Relaxed structures: TaWMo2

In TaWMo2, every W atom was replaced by Ti or V. Each began in the structure of TaWMo2, and the atoms and the lattice relaxed within its symmetry.

TaWMo2 (Cmmm), relaxed in PBEsol (our DFT code):
{"group": "Cmmm", "cell": {"a": 3.168, "b": 4.507, "c": 8.924}, "sites": [["Mo", "4l", 0, 0.5, 0.2551], ["Ta", "2a", 0, 0, 0], ["W", "2d", 0, 0, 0.5]]}

TaWMo2 (Cmmm), relaxed in optPBE-vdW (VASP):
{"group": "Cmmm", "cell": {"a": 3.209, "b": 4.565, "c": 9.036}, "sites": [["Mo", "4l", 0, 0.5, 0.2552], ["Ta", "2a", 0, 0, 0], ["W", "2d", 0, 0, 0.5]]}

TaWMo2 (Cmmm), relaxed in r2SCAN+D3(BJ)-ATM (our DFT code):
{"group": "Cmmm", "cell": {"a": 3.18, "b": 4.524, "c": 8.96}, "sites": [["Mo", "4l", 0, 0.5, 0.2553], ["Ta", "2a", 0, 0, 0], ["W", "2d", 0, 0, 0.5]]}

TaWMo2 (Cmmm), relaxed in HISS (our DFT code):
{"group": "Cmmm", "cell": {"a": 3.164, "b": 4.558, "c": 8.873}, "sites": [["Mo", "4l", 0, 0.5, 0.2558], ["Ta", "2a", 0, 0, 0], ["W", "2d", 0, 0, 0.5]]}

TaWMo2 (Cmmm), relaxed in HSE06 (our DFT code):
{"group": "Cmmm", "cell": {"a": 3.173, "b": 4.543, "c": 8.918}, "sites": [["Mo", "4l", 0, 0.5, 0.2558], ["Ta", "2a", 0, 0, 0], ["W", "2d", 0, 0, 0.5]]}

TaTiMo2 (Cmmm), relaxed in PBEsol (our DFT code):
{"group": "Cmmm", "cell": {"a": 3.185, "b": 4.584, "c": 8.713}, "sites": [["Mo", "4l", 0, 0.5, 0.2546], ["Ta", "2a", 0, 0, 0], ["Ti", "2d", 0, 0, 0.5]]}

TaTiMo2 (Cmmm), relaxed in optPBE-vdW (VASP):
{"group": "Cmmm", "cell": {"a": 3.231, "b": 4.651, "c": 8.812}, "sites": [["Mo", "4l", 0, 0.5, 0.2547], ["Ta", "2a", 0, 0, 0], ["Ti", "2d", 0, 0, 0.5]]}

TaTiMo2 (Cmmm), relaxed in r2SCAN+D3(BJ)-ATM (our DFT code):
{"group": "Cmmm", "cell": {"a": 3.211, "b": 4.616, "c": 8.715}, "sites": [["Mo", "4l", 0, 0.5, 0.2542], ["Ta", "2a", 0, 0, 0], ["Ti", "2d", 0, 0, 0.5]]}

TaTiMo2 (Cmmm), relaxed in HISS (our DFT code):
{"group": "Cmmm", "cell": {"a": 3.213, "b": 4.659, "c": 8.632}, "sites": [["Mo", "4l", 0, 0.5, 0.2532], ["Ta", "2a", 0, 0, 0], ["Ti", "2d", 0, 0, 0.5]]}

TaTiMo2 (Cmmm), relaxed in HSE06 (our DFT code):
{"group": "Cmmm", "cell": {"a": 3.211, "b": 4.635, "c": 8.683}, "sites": [["Mo", "4l", 0, 0.5, 0.254], ["Ta", "2a", 0, 0, 0], ["Ti", "2d", 0, 0, 0.5]]}

TaVMo2 (Cmmm), relaxed in PBEsol (our DFT code):
{"group": "Cmmm", "cell": {"a": 3.126, "b": 4.517, "c": 8.631}, "sites": [["Mo", "4l", 0, 0.5, 0.2638], ["Ta", "2a", 0, 0, 0], ["V", "2d", 0, 0, 0.5]]}

TaVMo2 (Cmmm), relaxed in optPBE-vdW (VASP):
{"group": "Cmmm", "cell": {"a": 3.169, "b": 4.583, "c": 8.732}, "sites": [["Mo", "4l", 0, 0.5, 0.2639], ["Ta", "2a", 0, 0, 0], ["V", "2d", 0, 0, 0.5]]}

TaVMo2 (Cmmm), relaxed in r2SCAN+D3(BJ)-ATM (our DFT code):
{"group": "Cmmm", "cell": {"a": 3.142, "b": 4.547, "c": 8.638}, "sites": [["Mo", "4l", 0, 0.5, 0.264], ["Ta", "2a", 0, 0, 0], ["V", "2d", 0, 0, 0.5]]}

TaVMo2 (Cmmm), relaxed in HISS (our DFT code):
{"group": "Cmmm", "cell": {"a": 3.129, "b": 4.609, "c": 8.523}, "sites": [["Mo", "4l", 0, 0.5, 0.2655], ["Ta", "2a", 0, 0, 0], ["V", "2d", 0, 0, 0.5]]}

TaVMo2 (Cmmm), relaxed in HSE06 (our DFT code):
{"group": "Cmmm", "cell": {"a": 3.137, "b": 4.574, "c": 8.591}, "sites": [["Mo", "4l", 0, 0.5, 0.2651], ["Ta", "2a", 0, 0, 0], ["V", "2d", 0, 0, 0.5]]}

TaTiMo2 (Cmmm), held on the lattice of TaWMo2, relaxed in r2SCAN (our DFT code):
{"group": "Cmmm", "cell": {"a": 3.187, "b": 4.537, "c": 8.975}, "sites": [["Mo", "4l", 0, 0.5, 0.2541], ["Ta", "2a", 0, 0, 0], ["Ti", "2d", 0, 0, 0.5]]}

TaTiMo2 (Cmmm), held on the lattice of TaWMo2, relaxed in PBEsol (our DFT code):
{"group": "Cmmm", "cell": {"a": 3.168, "b": 4.507, "c": 8.924}, "sites": [["Mo", "4l", 0, 0.5, 0.2546], ["Ta", "2a", 0, 0, 0], ["Ti", "2d", 0, 0, 0.5]]}

TaTiMo2 (Cmmm), held on the lattice of TaWMo2, relaxed in optPBE-vdW (VASP):
{"group": "Cmmm", "cell": {"a": 3.209, "b": 4.565, "c": 9.036}, "sites": [["Mo", "4l", 0, 0.5, 0.2548], ["Ta", "2a", 0, 0, 0], ["Ti", "2d", 0, 0, 0.5]]}

TaTiMo2 (Cmmm), held on the lattice of TaWMo2, relaxed in r2SCAN+D3(BJ)-ATM (our DFT code):
{"group": "Cmmm", "cell": {"a": 3.18, "b": 4.524, "c": 8.96}, "sites": [["Mo", "4l", 0, 0.5, 0.2544], ["Ta", "2a", 0, 0, 0], ["Ti", "2d", 0, 0, 0.5]]}

TaTiMo2 (Cmmm), held on the lattice of TaWMo2, relaxed in HISS (our DFT code):
{"group": "Cmmm", "cell": {"a": 3.164, "b": 4.556, "c": 8.876}, "sites": [["Mo", "4l", 0, 0.5, 0.2538], ["Ta", "2a", 0, 0, 0], ["Ti", "2d", 0, 0, 0.5]]}

TaTiMo2 (Cmmm), held on the lattice of TaWMo2, relaxed in HSE06 (our DFT code):
{"group": "Cmmm", "cell": {"a": 3.173, "b": 4.543, "c": 8.919}, "sites": [["Mo", "4l", 0, 0.5, 0.2545], ["Ta", "2a", 0, 0, 0], ["Ti", "2d", 0, 0, 0.5]]}
